Relaxed structures: AgCu2

In AgCu2, one Ag atom in 8 was replaced by In or Au. All runs used one cell of 24 atoms, in which the atoms and the lattice relaxed.

AgCu2 (Fd-3m), relaxed in PBEsol:
{"group": "Fd-3m", "origin": 2, "cell": {"a": 6.827}, "sites": [["Ag", "8a", 0.125, 0.125, 0.125], ["Cu", "16d", 0, 0, 0.5]]}

AgCu2 (Fd-3m), relaxed in r2SCAN+SOC:
{"group": "Fd-3m", "origin": 2, "cell": {"a": 6.876}, "sites": [["Ag", "8a", 0.125, 0.125, 0.125], ["Cu", "16d", 0, 0, 0.5]]}

In substituting for Ag in AgCu2 (Fd-3m), 1 in 8, relaxed in r2SCAN:
{"group": "P-43m", "cell": {"a": 6.899}, "sites": [["Ag", "3c", 0, 0.5, 0.5], ["Ag", "4e", 0.2543, 0.2543, 0.2543], ["Cu", "4e", 0.375, 0.375, 0.625], ["Cu", "12i", 0.1253, 0.1253, 0.6244], ["In", "1a", 0, 0, 0]]}

In substituting for Ag in AgCu2 (Fd-3m), 1 in 8, relaxed in PBEsol:
{"group": "P-43m", "cell": {"a": 6.853}, "sites": [["Ag", "3c", 0, 0.5, 0.5], ["Ag", "4e", 0.2538, 0.2538, 0.2538], ["Cu", "4e", 0.3751, 0.3751, 0.6249], ["Cu", "12i", 0.1256, 0.1256, 0.6239], ["In", "1a", 0, 0, 0]]}

In substituting for Ag in AgCu2 (Fd-3m), 1 in 8, relaxed in r2SCAN+SOC:
{"group": "P-43m", "cell": {"a": 6.898}, "sites": [["Ag", "3c", 0, 0.5, 0.5], ["Ag", "4e", 0.2542, 0.2542, 0.2542], ["Cu", "4e", 0.375, 0.375, 0.625], ["Cu", "12i", 0.1253, 0.1253, 0.6244], ["In", "1a", 0, 0, 0]]}

Au substituting for Ag in AgCu2 (Fd-3m), 1 in 8, relaxed in r2SCAN:
{"group": "P-43m", "cell": {"a": 6.874}, "sites": [["Ag", "3c", 0, 0.5, 0.5], ["Ag", "4e", 0.2515, 0.2515, 0.2515], ["Au", "1a", 0, 0, 0], ["Cu", "4e", 0.3748, 0.3748, 0.6252], ["Cu", "12i", 0.1246, 0.1246, 0.6257]]}

Au substituting for Ag in AgCu2 (Fd-3m), 1 in 8, relaxed in PBEsol:
{"group": "P-43m", "cell": {"a": 6.825}, "sites": [["Ag", "3c", 0, 0.5, 0.5], ["Ag", "4e", 0.2513, 0.2513, 0.2513], ["Au", "1a", 0, 0, 0], ["Cu", "4e", 0.3749, 0.3749, 0.6251], ["Cu", "12i", 0.1246, 0.1246, 0.6256]]}

Au substituting for Ag in AgCu2 (Fd-3m), 1 in 8, relaxed in r2SCAN+SOC:
{"group": "P-43m", "cell": {"a": 6.872}, "sites": [["Ag", "3c", 0, 0.5, 0.5], ["Ag", "4e", 0.2515, 0.2515, 0.2515], ["Au", "1a", 0, 0, 0], ["Cu", "4e", 0.3748, 0.3748, 0.6252], ["Cu", "12i", 0.1244, 0.1244, 0.626]]}
